Relaxed structures: Fe3Pt

In Fe3Pt, one Pt atom in 8 was replaced by Cu or Pb. All runs used one cell of 32 atoms, in which the atoms and the lattice relaxed.

Cu substituting for Pt in Fe3Pt (Pm-3m), 1 in 8, spin-polarized, relaxed in PBEsol (Quantum ESPRESSO):
{"group": "Pm-3m", "cell": {"a": 7.323}, "sites": [["Cu", "1a", 0, 0, 0], ["Fe", "12i", 0, 0.246, 0.246], ["Fe", "12j", 0.2492, 0.2492, 0.5], ["Pt", "1b", 0.5, 0.5, 0.5], ["Pt", "3c", 0, 0.5, 0.5], ["Pt", "3d", 0, 0, 0.5]]}

Pb substituting for Pt in Fe3Pt (Pm-3m), 1 in 8, spin-polarized, relaxed in PBEsol (Quantum ESPRESSO):
{"group": "Pm-3m", "cell": {"a": 7.375}, "sites": [["Fe", "12i", 0, 0.2556, 0.2556], ["Fe", "12j", 0.2512, 0.2512, 0.5], ["Pb", "1a", 0, 0, 0], ["Pt", "1b", 0.5, 0.5, 0.5], ["Pt", "3c", 0, 0.5, 0.5], ["Pt", "3d", 0, 0, 0.5]]}
